Relaxed structures: Sc2Pt3Al

In Sc2Pt3Al, every Sc atom was replaced by Zr or Hf. Each began in the structure of Sc2Pt3Al, and the atoms and the lattice relaxed within its symmetry.

Sc2Pt3Al (R-3m), relaxed in AM05 (VASP):
{"group": "R-3m", "cell": {"a": 5.356, "c": 12.016}, "sites": [["Al", "3a", 0, 0, 0], ["Pt", "9d", 0, 0.5, 0.5], ["Sc", "6c", 0, 0, 0.373]]}

Sc2Pt3Al (R-3m), relaxed in rMS-RPBEl (VASP):
{"group": "R-3m", "cell": {"a": 5.392, "c": 12.108}, "sites": [["Al", "3a", 0, 0, 0], ["Pt", "9d", 0, 0.5, 0.5], ["Sc", "6c", 0, 0, 0.373]]}

Sc2Pt3Al (R-3m), relaxed in HSE12s+SOC (our DFT code):
{"group": "R-3m", "cell": {"a": 5.381, "c": 12.017}, "sites": [["Al", "3a", 0, 0, 0], ["Pt", "9d", 0, 0.5, 0.5], ["Sc", "6c", 0, 0, 0.3729]]}

Zr2Pt3Al (R-3m), relaxed in PBEsol (our DFT code):
{"group": "R-3m", "cell": {"a": 5.329, "c": 12.275}, "sites": [["Al", "3a", 0, 0, 0], ["Pt", "9d", 0, 0.5, 0.5], ["Zr", "6c", 0, 0, 0.3745]]}

Zr2Pt3Al (R-3m), relaxed in AM05 (VASP):
{"group": "R-3m", "cell": {"a": 5.316, "c": 12.278}, "sites": [["Al", "3a", 0, 0, 0], ["Pt", "9d", 0, 0.5, 0.5], ["Zr", "6c", 0, 0, 0.3744]]}

Zr2Pt3Al (R-3m), relaxed in r2SCAN+D3(BJ) (our DFT code):
{"group": "R-3m", "cell": {"a": 5.334, "c": 12.291}, "sites": [["Al", "3a", 0, 0, 0], ["Pt", "9d", 0, 0.5, 0.5], ["Zr", "6c", 0, 0, 0.3738]]}

Zr2Pt3Al (R-3m), relaxed in rMS-RPBEl (VASP):
{"group": "R-3m", "cell": {"a": 5.337, "c": 12.375}, "sites": [["Al", "3a", 0, 0, 0], ["Pt", "9d", 0, 0.5, 0.5], ["Zr", "6c", 0, 0, 0.3737]]}

Zr2Pt3Al (R-3m), relaxed in HSE06 (our DFT code):
{"group": "R-3m", "cell": {"a": 5.334, "c": 12.38}, "sites": [["Al", "3a", 0, 0, 0], ["Pt", "9d", 0, 0.5, 0.5], ["Zr", "6c", 0, 0, 0.3734]]}

Zr2Pt3Al (R-3m), relaxed in HSE12s+SOC (our DFT code):
{"group": "R-3m", "cell": {"a": 5.323, "c": 12.351}, "sites": [["Al", "3a", 0, 0, 0], ["Pt", "9d", 0, 0.5, 0.5], ["Zr", "6c", 0, 0, 0.3733]]}

Hf2Pt3Al (R-3m), unstable to distortion according to a learned potential, relaxed in PBEsol (our DFT code):
{"group": "R-3m", "cell": {"a": 5.302, "c": 12.25}, "sites": [["Al", "3a", 0, 0, 0], ["Hf", "6c", 0, 0, 0.3729], ["Pt", "9d", 0, 0.5, 0.5]]}

Hf2Pt3Al (R-3m), unstable to distortion according to a learned potential, relaxed in AM05 (VASP):
{"group": "R-3m", "cell": {"a": 5.285, "c": 12.231}, "sites": [["Al", "3a", 0, 0, 0], ["Hf", "6c", 0, 0, 0.3729], ["Pt", "9d", 0, 0.5, 0.5]]}

Hf2Pt3Al (R-3m), unstable to distortion according to a learned potential, relaxed in r2SCAN+D3(BJ) (our DFT code):
{"group": "R-3m", "cell": {"a": 5.305, "c": 12.252}, "sites": [["Al", "3a", 0, 0, 0], ["Hf", "6c", 0, 0, 0.3725], ["Pt", "9d", 0, 0.5, 0.5]]}

Hf2Pt3Al (R-3m), unstable to distortion according to a learned potential, relaxed in rMS-RPBEl (VASP):
{"group": "R-3m", "cell": {"a": 5.303, "c": 12.299}, "sites": [["Al", "3a", 0, 0, 0], ["Hf", "6c", 0, 0, 0.3724], ["Pt", "9d", 0, 0.5, 0.5]]}

Hf2Pt3Al (R-3m), unstable to distortion according to a learned potential, relaxed in HSE06 (our DFT code):
{"group": "R-3m", "cell": {"a": 5.315, "c": 12.353}, "sites": [["Al", "3a", 0, 0, 0], ["Hf", "6c", 0, 0, 0.3726], ["Pt", "9d", 0, 0.5, 0.5]]}

Hf2Pt3Al (R-3m), unstable to distortion according to a learned potential, relaxed in HSE12s+SOC (our DFT code):
{"group": "R-3m", "cell": {"a": 5.303, "c": 12.322}, "sites": [["Al", "3a", 0, 0, 0], ["Hf", "6c", 0, 0, 0.3726], ["Pt", "9d", 0, 0.5, 0.5]]}
